Relaxed structures from a DFT study of Zr on Hf's site in HfO2 (P21/c)

They can include metastable forms and reference structures, such as a clean host or a free molecule. Learned potentials proposed many of the starting structures, and made any amorphous part.

A periodic cell (Hf23O48Zr, charge +2), relaxed in HSE06:
72
Lattice="5.9776 -5.1817 -5.2301 5.9776 5.1817 -5.2301 3.3847 0 10.4407" pbc="T T T"
O 8.448 0.823 -7.03
Hf 10.134 -0.249 -6.713
Hf 7.294 2.354 -6.338
O 8.951 -1.837 -5.9
O 10.82 1.27 -5.349
O 6.26 -1.291 -5.133
O 11.313 -1.251 -5.116
O 6.169 3.864 -5.144
O 8.019 1.74 -4.443
Hf 9.736 2.786 -4.161
Hf 9.85 -2.33 -4.057
Hf 6.877 0.216 -3.718
Hf 12.005 0.231 -3.735
O 7.941 -3.405 -3.475
O 8.638 -0.802 -3.445
O 5.31 -3.895 -2.68
O 5.289 1.334 -2.717
O 10.457 1.344 -2.745
O 5.762 -1.308 -2.53
O 10.918 -1.326 -2.511
O 5.773 3.852 -2.486
O 7.857 -3.971 -2.152
O 7.634 0.927 -1.853
O 12.805 0.942 -1.905
O 2.447 0.872 -1.746
Hf 14.444 -0.234 -1.574
Hf 4.176 -0.19 -1.531
Hf 9.329 -0.18 -1.547
Hf 6.352 -2.72 -1.103
Hf 6.438 2.364 -1.091
O 3.035 -1.736 -0.817
O 8.096 -1.643 -0.821
O 8.102 3.592 -0.81
O 4.846 1.267 -0.094
O 10.014 1.276 -0.143
O 5.346 -1.265 0.088
O 10.447 -1.264 0.076
O 7.258 -3.61 0.569
O 7.213 1.693 0.744
O 12.372 1.645 0.754
Hf 8.876 -2.384 0.993
Hf 8.903 2.811 1.056
Zr 0.778 0.041 1.505
Hf 6.033 0.213 1.498
Hf 11.126 0.208 1.485
O 7.678 -0.954 1.814
O 2.593 -0.853 1.797
O 7.699 4.256 1.834
O 12.799 -0.951 1.873
O 9.532 -3.845 2.433
O 4.501 1.332 2.492
O 9.559 1.325 2.455
O 4.926 -1.331 2.713
O 10.011 -1.324 2.651
O 10.028 3.845 2.7
O 6.781 0.89 3.377
Hf 3.459 -0.252 3.672
Hf 8.452 -0.21 3.672
Hf 10.607 -2.73 3.974
Hf 5.614 -2.819 4.125
Hf 5.587 2.374 4.128
O 7.319 -1.717 4.447
O 7.256 3.505 4.448
O 9.307 -3.931 5.113
O 4.016 1.237 5.065
O 9.106 1.229 5.093
O 4.507 -1.273 5.314
O 6.297 1.689 6.015
Hf 8.057 -2.37 6.311
Hf 7.989 2.75 6.297
Hf 5.128 0.188 6.738
O 6.84 -0.889 7.036

A periodic cell (Hf23O48Zr), relaxed in HSE06:
72
Lattice="5.9776 -5.1817 -5.2301 5.9776 5.1817 -5.2301 3.3847 0 10.4407" pbc="T T T"
O 8.476 0.869 -7.038
Hf 10.196 -0.215 -6.76
Hf 7.303 -2.804 -6.317
Hf 7.303 2.376 -6.316
O 9.026 -1.722 -6.039
O 10.846 1.257 -5.348
O 6.22 -1.256 -5.114
O 11.333 -1.255 -5.118
O 6.216 3.925 -5.115
O 8.043 -3.454 -4.424
O 8.041 1.726 -4.425
Hf 9.766 -2.373 -4.147
Hf 9.766 2.804 -4.148
Hf 6.871 0.215 -3.705
Hf 11.985 0.216 -3.711
O 8.592 -0.867 -3.426
O 5.303 -3.846 -2.731
O 5.302 1.331 -2.733
O 10.415 1.335 -2.738
O 5.788 -1.334 -2.503
O 10.9 -1.333 -2.508
O 5.78 3.841 -2.499
O 7.614 -4.311 -1.809
O 2.498 0.869 -1.806
O 7.612 0.869 -1.814
O 12.725 0.868 -1.82
Hf 4.218 -0.214 -1.531
Hf 9.331 -0.214 -1.535
Hf 14.444 -0.216 -1.542
Hf 6.439 -2.806 -1.093
Hf 6.438 2.374 -1.093
O 3.045 -1.721 -0.807
O 8.159 -1.723 -0.815
O 8.159 3.458 -0.815
O 4.87 1.256 -0.12
O 9.984 1.257 -0.126
O 5.355 -1.256 0.109
O 10.467 -1.255 0.103
O 7.175 -3.453 0.801
O 7.178 1.725 0.8
O 12.293 1.725 0.792
Hf 8.899 -2.375 1.075
Hf 8.899 2.806 1.076
Zr 0.901 0.218 1.522
Hf 6.007 0.215 1.521
Hf 11.121 0.217 1.512
O 2.617 -0.867 1.807
O 7.728 -0.867 1.798
O 12.841 -0.865 1.788
O 7.727 4.316 1.798
O 9.552 -3.847 2.484
O 4.439 1.336 2.491
O 9.551 1.335 2.485
O 4.927 -1.334 2.722
O 10.037 -1.335 2.716
O 10.036 3.848 2.715
O 6.747 0.869 3.411
Hf 3.354 -0.216 3.696
Hf 8.467 -0.213 3.688
Hf 5.576 -2.805 4.131
Hf 5.574 2.376 4.131
O 7.296 -1.722 4.41
O 7.292 3.459 4.409
O 9.119 -3.924 5.095
O 4.006 1.256 5.104
O 9.119 1.256 5.098
O 4.49 -1.255 5.332
O 6.313 1.725 6.023
Hf 8.036 -2.374 6.3
Hf 8.033 2.805 6.3
Hf 5.141 0.215 6.743
O 6.861 -0.869 7.022

A periodic cell (Hf23O48Zr, charge -1, net moment 1 μB), relaxed in HSE06:
72
Lattice="5.9776 -5.1817 -5.2301 5.9776 5.1817 -5.2301 3.3847 0 10.4407" pbc="T T T"
O 8.441 0.844 -7.014
Hf 10.212 -0.205 -6.761
Hf 7.324 -2.809 -6.315
Hf 7.298 2.387 -6.311
O 9.038 -1.724 -6.06
O 10.843 1.255 -5.313
O 6.208 3.918 -5.15
O 6.241 -1.252 -5.12
O 11.348 -1.25 -5.117
O 8.095 -3.439 -4.473
O 8.028 1.748 -4.41
Hf 9.757 -2.374 -4.17
Hf 9.76 2.824 -4.137
Zr 6.83 -4.914 -3.674
Hf 6.877 0.217 -3.71
Hf 11.981 0.223 -3.704
O 8.608 -0.845 -3.434
O 5.305 1.328 -2.743
O 10.416 1.346 -2.722
O 5.163 -3.825 -2.645
O 5.799 -1.313 -2.5
O 10.904 -1.325 -2.502
O 5.767 3.812 -2.492
O 7.594 -4.322 -1.772
O 2.505 0.857 -1.822
O 7.614 0.867 -1.811
O 12.73 0.871 -1.817
Hf 4.224 -0.22 -1.536
Hf 9.333 -0.212 -1.534
Hf 14.458 -0.214 -1.541
Hf 6.422 -2.809 -1.103
Hf 6.436 2.377 -1.101
O 3.056 -1.732 -0.815
O 8.163 -1.726 -0.823
O 8.163 3.454 -0.818
O 4.888 1.254 -0.131
O 9.985 1.259 -0.122
O 5.361 -1.252 0.109
O 10.468 -1.252 0.105
O 7.175 -3.447 0.808
O 7.182 1.727 0.803
O 12.296 1.727 0.799
Hf 8.9 -2.377 1.071
Hf 8.9 2.813 1.07
Hf 6.008 0.217 1.52
Hf 11.124 0.222 1.523
O 7.733 -0.863 1.793
O 12.837 -0.858 1.782
O 2.655 -0.845 1.804
O 7.729 4.317 1.796
O 9.564 -3.851 2.468
O 4.449 1.345 2.489
O 9.542 1.345 2.485
O 4.955 -1.331 2.729
O 10.034 -1.337 2.711
O 10.049 3.85 2.698
O 6.753 0.872 3.411
Hf 3.347 -0.213 3.674
Hf 8.473 -0.218 3.69
Hf 5.587 -2.803 4.141
Hf 5.576 2.38 4.129
O 7.305 -1.719 4.414
O 7.283 3.468 4.405
O 9.104 -3.908 5.063
O 4.011 1.259 5.095
O 9.116 1.253 5.096
O 4.492 -1.253 5.324
O 6.318 1.734 6.021
Hf 8.08 -2.395 6.31
Hf 8.047 2.823 6.297
Hf 5.157 0.213 6.73
O 6.879 -0.869 7.009

A periodic cell (Hf23O48Zr, charge -2), relaxed in HSE06:
72
Lattice="5.9776 -5.1817 -5.2301 5.9776 5.1817 -5.2301 3.3847 0 10.4407" pbc="T T T"
O 8.394 0.813 -6.985
Hf 10.212 -0.21 -6.744
Hf 7.326 -2.812 -6.316
Hf 7.294 2.39 -6.304
O 9.038 -1.74 -6.062
O 10.836 1.263 -5.293
O 6.282 -1.236 -5.137
O 11.366 -1.246 -5.123
O 6.195 3.94 -5.148
O 8.169 -3.492 -4.527
O 8.02 1.771 -4.394
Hf 9.769 -2.372 -4.181
Hf 4.767 -2.411 -4.102
Hf 9.762 2.837 -4.135
Hf 6.875 0.221 -3.71
Hf 11.988 0.246 -3.717
Zr 6.806 -4.814 -3.618
O 8.616 -0.841 -3.448
O 5.307 1.354 -2.744
O 10.422 1.356 -2.712
O 5.009 -3.845 -2.591
O 10.914 -1.318 -2.506
O 5.783 -1.227 -2.49
O 5.781 3.825 -2.504
O 2.505 0.871 -1.848
O 7.626 0.872 -1.814
O 12.742 0.879 -1.829
O 7.581 -4.367 -1.732
Hf 4.211 -0.215 -1.532
Hf 9.346 -0.21 -1.54
Hf 14.471 -0.213 -1.547
Hf 6.407 -2.797 -1.178
Hf 6.442 2.383 -1.114
O 3.042 -1.732 -0.808
O 8.172 -1.726 -0.848
O 8.182 3.437 -0.828
O 4.911 1.266 -0.141
O 9.993 1.258 -0.118
O 5.349 -1.241 0.105
O 10.473 -1.248 0.098
O 7.187 -3.45 0.788
O 7.191 1.73 0.799
O 12.312 1.709 0.797
Hf 8.896 -2.383 1.051
Hf 8.906 2.815 1.066
Hf 6.013 0.219 1.508
Hf 11.132 0.228 1.53
O 7.736 -0.858 1.78
O 12.834 -0.869 1.79
O 2.66 -0.817 1.802
O 7.736 4.318 1.785
O 9.565 -3.857 2.456
O 4.455 1.348 2.484
O 9.534 1.351 2.481
O 4.969 -1.332 2.726
O 10.026 -1.348 2.698
O 10.056 3.849 2.696
O 6.759 0.872 3.404
Hf 3.352 -0.216 3.663
Hf 8.482 -0.222 3.686
Hf 5.583 2.385 4.121
Hf 5.614 -2.8 4.158
O 7.329 -1.716 4.412
O 7.283 3.478 4.397
O 9.097 -3.904 5.055
O 4.02 1.262 5.082
O 9.112 1.257 5.097
O 4.501 -1.254 5.322
O 6.327 1.738 6.005
Hf 8.058 2.838 6.296
Hf 5.179 0.212 6.721
O 6.886 -0.864 7.013

A periodic cell (Hf23O48Zr, charge +1, net moment 1 μB), relaxed in HSE06:
72
Lattice="5.9776 -5.1817 -5.2301 5.9776 5.1817 -5.2301 3.3847 0 10.4407" pbc="T T T"
O 8.476 0.866 -7.043
Hf 10.185 -0.22 -6.759
Hf 7.285 -2.79 -6.308
Hf 7.301 2.367 -6.326
O 9.017 -1.733 -6.028
O 10.826 1.259 -5.345
O 6.219 -1.26 -5.107
O 11.326 -1.255 -5.126
O 6.215 3.913 -5.133
O 8.027 -3.457 -4.362
O 8.026 1.735 -4.422
Hf 9.764 -2.368 -4.138
Hf 9.74 2.796 -4.141
Hf 6.864 0.219 -3.702
Hf 11.979 0.205 -3.716
O 8.591 -0.852 -3.433
O 5.356 -3.842 -2.706
O 10.41 1.325 -2.735
O 5.298 1.351 -2.723
O 5.767 -1.306 -2.497
O 10.898 -1.34 -2.514
O 5.801 3.87 -2.503
O 7.678 -4.279 -1.782
O 2.476 0.874 -1.79
O 7.612 0.877 -1.803
O 12.731 0.86 -1.837
Hf 14.443 -0.222 -1.559
Hf 4.192 -0.191 -1.527
Hf 9.329 -0.21 -1.545
Hf 6.356 -2.724 -1.056
Hf 6.431 2.385 -1.095
O 8.152 -1.776 -0.868
O 3.042 -1.721 -0.801
O 8.139 3.537 -0.823
O 4.871 1.264 -0.114
O 9.984 1.26 -0.13
O 5.345 -1.252 0.109
O 10.446 -1.262 0.095
O 7.169 -3.473 0.765
O 7.187 1.737 0.784
O 12.307 1.706 0.791
Hf 8.896 -2.395 1.065
Hf 8.905 2.808 1.076
Zr 0.875 0.175 1.466
Hf 6.026 0.23 1.509
Hf 11.114 0.208 1.509
O 2.62 -0.857 1.827
O 7.732 -0.873 1.769
O 12.84 -0.871 1.795
O 7.723 4.306 1.793
O 9.544 -3.845 2.481
O 4.431 1.322 2.499
O 9.548 1.332 2.48
O 4.959 -1.356 2.712
O 10.032 -1.341 2.715
O 10.036 3.842 2.704
O 6.745 0.865 3.399
Hf 3.478 -0.264 3.705
Hf 8.466 -0.217 3.684
Hf 5.599 -2.834 4.134
Hf 5.577 2.38 4.132
O 7.304 -1.73 4.412
O 7.29 3.459 4.409
O 9.117 -3.935 5.094
O 4.019 1.237 5.106
O 9.115 1.25 5.094
O 4.513 -1.273 5.326
O 6.313 1.724 6.025
Hf 8.036 -2.374 6.306
Hf 8.025 2.801 6.296
Hf 5.14 0.215 6.75
O 6.855 -0.868 7.027

A periodic cell (Hf23O48Zr, charge +2), relaxed in DD-RSH-CAM:
72
Lattice="5.9776 -5.1817 -5.2301 5.9776 5.1817 -5.2301 3.3847 0 10.4407" pbc="T T T"
O 8.463 0.842 -7.049
Hf 10.134 -0.244 -6.714
Hf 7.298 2.356 -6.339
O 8.944 -1.826 -5.886
O 10.829 1.275 -5.352
O 6.245 -1.291 -5.132
O 11.301 -1.248 -5.112
O 6.158 3.861 -5.136
O 8.033 1.719 -4.462
Hf 9.734 2.784 -4.162
Hf 9.848 -2.329 -4.053
Hf 6.88 0.215 -3.719
Hf 12.01 0.231 -3.736
O 7.954 -3.434 -3.48
O 8.625 -0.819 -3.424
O 5.321 -3.897 -2.683
O 5.3 1.332 -2.724
O 10.466 1.341 -2.749
O 5.752 -1.309 -2.529
O 10.906 -1.325 -2.508
O 5.763 3.853 -2.481
O 7.859 -3.97 -2.16
O 7.639 0.936 -1.866
O 12.81 0.952 -1.917
O 2.46 0.891 -1.769
Hf 14.439 -0.233 -1.572
Hf 4.174 -0.187 -1.533
Hf 9.326 -0.177 -1.546
Hf 6.356 -2.715 -1.103
Hf 6.444 2.366 -1.091
O 3.022 -1.715 -0.797
O 8.091 -1.635 -0.807
O 8.1 3.593 -0.795
O 4.858 1.268 -0.099
O 10.025 1.277 -0.146
O 5.339 -1.268 0.089
O 10.437 -1.266 0.08
O 7.258 -3.608 0.565
O 12.381 1.634 0.738
O 7.22 1.684 0.731
Hf 8.872 -2.384 0.995
Hf 8.899 2.809 1.058
Zr 0.774 0.033 1.51
Hf 6.037 0.213 1.497
Hf 11.13 0.207 1.484
O 7.674 -0.958 1.824
O 2.577 -0.877 1.821
O 7.693 4.25 1.845
O 12.79 -0.965 1.888
O 9.544 -3.843 2.43
O 4.511 1.33 2.488
O 9.572 1.326 2.45
O 4.915 -1.328 2.715
O 10.002 -1.318 2.657
O 10.018 3.85 2.705
O 6.789 0.902 3.36
Hf 3.453 -0.252 3.674
Hf 8.448 -0.206 3.671
Hf 10.61 -2.725 3.971
Hf 5.617 -2.818 4.123
Hf 5.589 2.374 4.126
O 7.308 -1.703 4.459
O 7.248 3.514 4.459
O 9.323 -3.933 5.108
O 4.023 1.24 5.06
O 9.117 1.233 5.086
O 4.496 -1.274 5.318
O 6.307 1.673 5.995
Hf 8.053 -2.37 6.309
Hf 7.984 2.747 6.296
Hf 5.13 0.187 6.736
O 6.831 -0.902 7.05

A periodic cell (Hf23O48Zr), relaxed in DD-RSH-CAM:
72
Lattice="5.9776 -5.1817 -5.2301 5.9776 5.1817 -5.2301 3.3847 0 10.4407" pbc="T T T"
O 8.482 0.879 -7.05
Hf 10.192 -0.212 -6.761
Hf 7.307 -2.802 -6.316
Hf 7.306 2.379 -6.315
O 9.019 -1.712 -6.027
O 10.856 1.259 -5.351
O 6.211 -1.258 -5.111
O 11.322 -1.257 -5.114
O 6.208 3.925 -5.11
O 8.048 -3.466 -4.436
O 8.047 1.716 -4.437
Hf 9.761 -2.376 -4.147
Hf 9.761 2.802 -4.149
Hf 6.874 0.212 -3.704
Hf 11.989 0.213 -3.71
O 8.585 -0.877 -3.414
O 5.315 -3.849 -2.735
O 5.311 1.33 -2.736
O 10.425 1.334 -2.741
O 5.778 -1.333 -2.499
O 10.89 -1.331 -2.505
O 5.771 3.843 -2.496
O 7.62 -4.302 -1.823
O 2.504 0.879 -1.818
O 7.618 0.879 -1.826
O 12.731 0.878 -1.832
Hf 4.214 -0.212 -1.532
Hf 9.327 -0.212 -1.536
Hf 14.44 -0.214 -1.542
Hf 6.443 -2.803 -1.093
Hf 6.442 2.377 -1.092
O 3.039 -1.711 -0.794
O 8.153 -1.713 -0.802
O 8.153 3.468 -0.802
O 4.88 1.258 -0.124
O 9.994 1.259 -0.13
O 5.345 -1.258 0.112
O 10.457 -1.256 0.107
O 7.181 -3.463 0.788
O 7.184 1.715 0.788
O 12.299 1.715 0.779
Hf 8.895 -2.378 1.075
Hf 8.895 2.804 1.075
Zr 0.906 0.215 1.524
Hf 6.011 0.212 1.521
Hf 11.125 0.214 1.513
O 2.609 -0.876 1.819
O 7.722 -0.876 1.811
O 12.835 -0.875 1.801
O 7.721 4.306 1.811
O 9.562 -3.848 2.481
O 4.449 1.335 2.488
O 9.561 1.334 2.481
O 4.917 -1.332 2.725
O 10.027 -1.334 2.719
O 10.026 3.85 2.718
O 6.754 0.878 3.398
Hf 3.349 -0.213 3.696
Hf 8.463 -0.21 3.688
Hf 5.58 -2.802 4.132
Hf 5.578 2.379 4.131
O 7.29 -1.712 4.422
O 7.286 3.469 4.422
O 9.13 -3.923 5.093
O 4.016 1.258 5.101
O 9.129 1.258 5.094
O 4.48 -1.257 5.336
O 6.32 1.715 6.011
Hf 8.032 -2.377 6.299
Hf 8.03 2.803 6.299
Hf 5.145 0.212 6.744
O 6.855 -0.879 7.034

A periodic cell (Hf23O48Zr, charge -1, net moment 1 μB), relaxed in DD-RSH-CAM:
72
Lattice="5.9776 -5.1817 -5.2301 5.9776 5.1817 -5.2301 3.3847 0 10.4407" pbc="T T T"
O 8.445 0.855 -7.027
Hf 10.207 -0.2 -6.764
Hf 7.328 -2.807 -6.313
Hf 7.301 2.391 -6.309
O 9.032 -1.711 -6.047
O 10.854 1.256 -5.315
O 6.195 3.913 -5.152
O 6.23 -1.253 -5.115
O 11.337 -1.251 -5.113
O 8.103 -3.446 -4.487
O 8.036 1.737 -4.424
Hf 9.752 -2.377 -4.17
Hf 9.756 2.822 -4.137
Zr 6.836 -4.921 -3.674
Hf 6.881 0.216 -3.709
Hf 11.986 0.22 -3.704
O 8.602 -0.855 -3.422
O 5.315 1.326 -2.747
O 10.426 1.344 -2.725
O 5.172 -3.824 -2.644
O 5.791 -1.313 -2.498
O 10.894 -1.323 -2.499
O 5.751 3.812 -2.485
O 7.6 -4.312 -1.781
O 2.512 0.868 -1.836
O 7.62 0.877 -1.823
O 12.735 0.881 -1.829
Hf 4.22 -0.217 -1.538
Hf 9.329 -0.209 -1.535
Hf 14.454 -0.211 -1.541
Hf 6.427 -2.808 -1.1
Hf 6.44 2.381 -1.101
O 3.051 -1.723 -0.804
O 8.156 -1.715 -0.81
O 8.157 3.463 -0.805
O 4.899 1.255 -0.135
O 9.995 1.261 -0.125
O 5.352 -1.254 0.111
O 10.457 -1.253 0.108
O 7.181 -3.456 0.798
O 7.188 1.717 0.79
O 12.301 1.718 0.787
Hf 8.896 -2.38 1.07
Hf 8.896 2.811 1.07
Hf 6.013 0.214 1.52
Hf 11.127 0.219 1.523
O 2.655 -0.857 1.818
O 7.727 -0.872 1.806
O 12.829 -0.868 1.794
O 7.723 4.308 1.809
O 9.574 -3.852 2.464
O 4.46 1.343 2.485
O 9.551 1.343 2.482
O 4.948 -1.329 2.733
O 10.024 -1.335 2.716
O 10.039 3.852 2.7
O 6.759 0.881 3.399
Hf 3.342 -0.21 3.672
Hf 8.469 -0.215 3.689
Hf 5.591 -2.8 4.141
Hf 5.58 2.383 4.129
O 7.299 -1.71 4.427
O 7.275 3.478 4.416
O 9.113 -3.905 5.058
O 4.021 1.261 5.091
O 9.126 1.254 5.092
O 4.482 -1.254 5.328
O 6.325 1.724 6.008
Hf 8.075 -2.401 6.31
Hf 8.044 2.823 6.296
Hf 5.161 0.21 6.73
O 6.873 -0.88 7.021

A periodic cell (Hf23O48Zr, charge -2), relaxed in DD-RSH-CAM:
72
Lattice="5.9776 -5.1817 -5.2301 5.9776 5.1817 -5.2301 3.3847 0 10.4407" pbc="T T T"
O 8.399 0.829 -7.001
Hf 10.201 -0.202 -6.737
Hf 7.328 -2.804 -6.318
Hf 7.295 2.394 -6.304
O 9.023 -1.719 -6.038
O 10.849 1.265 -5.298
O 6.269 -1.234 -5.132
O 11.349 -1.249 -5.116
O 6.176 3.932 -5.148
O 8.194 -3.529 -4.559
O 8.032 1.754 -4.413
Hf 9.767 -2.377 -4.178
Hf 4.765 -2.413 -4.097
Hf 9.764 2.832 -4.135
Hf 6.877 0.22 -3.709
Hf 11.995 0.246 -3.722
Zr 6.828 -4.811 -3.621
O 8.604 -0.861 -3.433
O 10.435 1.349 -2.719
O 5.321 1.358 -2.749
O 5.023 -3.865 -2.606
O 10.903 -1.315 -2.501
O 5.764 -1.218 -2.485
O 5.758 3.837 -2.491
O 2.517 0.9 -1.874
O 7.634 0.888 -1.832
O 12.754 0.894 -1.848
O 7.589 -4.368 -1.741
Hf 4.203 -0.207 -1.527
Hf 9.343 -0.207 -1.541
Hf 14.467 -0.211 -1.544
Hf 6.418 -2.796 -1.191
Hf 6.447 2.389 -1.116
O 3.031 -1.716 -0.792
O 8.163 -1.71 -0.834
O 8.178 3.447 -0.811
O 4.924 1.275 -0.147
O 10.003 1.26 -0.123
O 10.459 -1.252 0.101
O 5.333 -1.24 0.108
O 7.202 -3.467 0.771
O 7.199 1.715 0.781
O 12.321 1.693 0.78
Hf 8.889 -2.385 1.051
Hf 8.903 2.81 1.069
Hf 6.014 0.217 1.506
Hf 11.133 0.225 1.525
O 7.725 -0.872 1.795
O 12.814 -0.889 1.811
O 2.663 -0.836 1.827
O 7.727 4.302 1.803
O 9.573 -3.859 2.456
O 4.464 1.345 2.48
O 9.543 1.347 2.474
O 4.964 -1.332 2.732
O 10.012 -1.343 2.702
O 10.043 3.853 2.702
O 6.767 0.887 3.386
Hf 3.356 -0.221 3.668
Hf 8.478 -0.219 3.688
Hf 5.585 2.386 4.119
Hf 5.62 -2.8 4.16
O 7.321 -1.702 4.428
O 7.269 3.496 4.413
O 9.113 -3.896 5.057
O 4.031 1.265 5.08
O 9.122 1.262 5.094
O 4.495 -1.259 5.33
O 6.338 1.719 5.983
Hf 8.052 2.843 6.3
Hf 5.182 0.212 6.722
O 6.872 -0.878 7.037

A periodic cell (Hf23O48Zr, charge +1, net moment 1 μB), relaxed in DD-RSH-CAM:
72
Lattice="5.9776 -5.1817 -5.2301 5.9776 5.1817 -5.2301 3.3847 0 10.4407" pbc="T T T"
O 8.485 0.88 -7.059
Hf 10.181 -0.215 -6.759
Hf 7.288 -2.785 -6.312
Hf 7.305 2.369 -6.329
O 9.009 -1.72 -6.014
O 10.834 1.266 -5.351
O 6.207 -1.264 -5.1
O 11.318 -1.251 -5.126
O 6.204 3.909 -5.133
O 8.035 -3.465 -4.378
O 8.033 1.722 -4.439
Hf 9.761 -2.37 -4.142
Hf 9.734 2.791 -4.141
Hf 6.866 0.22 -3.703
Hf 11.978 0.204 -3.716
O 8.582 -0.864 -3.418
O 5.373 -3.839 -2.708
O 10.42 1.321 -2.739
O 5.305 1.354 -2.729
O 5.756 -1.297 -2.492
O 10.885 -1.342 -2.511
O 5.796 3.877 -2.497
O 12.739 0.871 -1.853
O 7.693 -4.265 -1.795
O 2.483 0.887 -1.807
O 7.62 0.891 -1.823
Hf 14.439 -0.221 -1.56
Hf 4.187 -0.183 -1.528
Hf 9.324 -0.208 -1.543
Hf 6.439 2.389 -1.097
Hf 6.35 -2.702 -1.05
O 8.142 -1.755 -0.844
O 3.035 -1.707 -0.787
O 8.137 3.543 -0.8
O 4.883 1.268 -0.116
O 9.999 1.257 -0.131
O 5.338 -1.254 0.112
O 10.436 -1.271 0.1
O 7.172 -3.483 0.751
O 7.197 1.722 0.769
O 12.317 1.688 0.776
Hf 8.889 -2.396 1.068
Hf 8.904 2.802 1.076
Zr 0.876 0.17 1.455
Hf 6.029 0.23 1.511
Hf 11.117 0.201 1.511
O 2.614 -0.876 1.844
O 7.721 -0.884 1.788
O 12.836 -0.886 1.812
O 7.714 4.292 1.809
O 9.552 -3.849 2.474
O 4.436 1.318 2.497
O 9.561 1.328 2.477
O 4.95 -1.358 2.718
O 10.021 -1.336 2.723
O 10.025 3.845 2.704
O 6.748 0.877 3.384
Hf 3.488 -0.278 3.708
Hf 8.459 -0.215 3.684
Hf 5.606 -2.837 4.135
Hf 5.58 2.383 4.134
O 7.298 -1.72 4.428
O 7.281 3.471 4.423
O 9.127 -3.931 5.087
O 4.029 1.233 5.101
O 9.125 1.251 5.087
O 4.505 -1.278 5.328
O 6.319 1.712 6.01
Hf 8.029 -2.375 6.308
Hf 8.02 2.795 6.293
Hf 5.144 0.214 6.748
O 6.847 -0.877 7.041
